Crystal record: ErHfNi4 (P-3m1)

The starting structure is that of ZrTiMn4 (P-3m1), with Zr replaced by Er, Mn replaced by Ni, and Ti replaced by Hf.

Method
VASP relaxed the atoms and the lattice in PBE, with PBE PAW potentials (Ni_pv, Er_3, Hf_pv), a 520 eV cutoff, Gaussian smearing of 0.1 eV and 6×6×3 k-points along the computed cell's own vectors. The spins are collinear and spin–orbit coupling is left out, so no moment has an orbital part. An atom's moment is the part within a sphere round it, so the atoms' moments needn't add up to the cell's.

Computing times, on virtual CPUs of a shared server
Method | k-points | Work | Runs | Total CPU time
PBE (VASP) | 6×6×3 | 1 cell of 12 atoms, relaxed | 5 | 5.4 h
A total includes any relaxation, mostly from another method's geometry, and further runs for band edges, spin states, other properties or references, whose cells and meshes can differ.

The 4f electrons of Er are frozen in the core, as in Er³⁺, so no computed moment includes theirs. By Hund's rules the free ion has 9 μB, from spin and orbit together, and a crystal's field can lower that. The PBE formation energy is against the pure elements, each relaxed by the same method, and has no fitted corrections. In a test on known compounds, such values lay typically 0.05 eV per atom from measured enthalpies, and over 0.18 in one case of ten. It doesn't show whether the crystal is stable against other compounds.

Structure
The crystal is trigonal (P-3m1). Its 12-atom cell in JSON:
{"lattice_angstrom": [[4.948, 0.0, 0.0], [-2.474, 4.2851, 0.0], [0.0, 0.0, 8.139]], "species": ["Ni", "Ni", "Ni", "Ni", "Ni", "Ni", "Ni", "Ni", "Er", "Er", "Hf", "Hf"], "fractional": [[0.833, 0.167, 0.2395], [0.833, 0.666, 0.2395], [0.334, 0.167, 0.2395], [0.167, 0.833, 0.7605], [0.167, 0.334, 0.7605], [0.666, 0.833, 0.7605], [0.0, 0.0, 0.5], [0.0, 0.0, 0.0], [0.6667, 0.3333, 0.5682], [0.3333, 0.6667, 0.4318], [0.3333, 0.6667, 0.058], [0.6667, 0.3333, 0.942]]}

Spin moments in μB, without the 4f electrons of Er, in the same order of atoms:
PBE: 0.00 0.00 0.00 0.00 0.00 0.00 0.00 0.00 0.00 0.00 0.00 0.00

Results
Net spin moment of the 12-atom cell, without the 4f electrons of Er: PBE gives 0.00 μB
Formation energy: PBE gives −0.458 eV/atom
Volume: PBE gives 14.38 Å³ per atom

In PBE the state given has no atom with a moment of 0.1 μB or more, and no gap or one of under 0.1 eV. Its spins started with sizes of 1.5 μB on Ni. The crystal was first relaxed from a start with parallel spins, and two other patterns of signs were then tried at that geometry. Both ended with much the same moments as the first. An order that wasn't tried may lie lower. The relaxation kept the symmetry of the atoms and their starting spins. Any distortions of under 0.02 Å were then averaged out.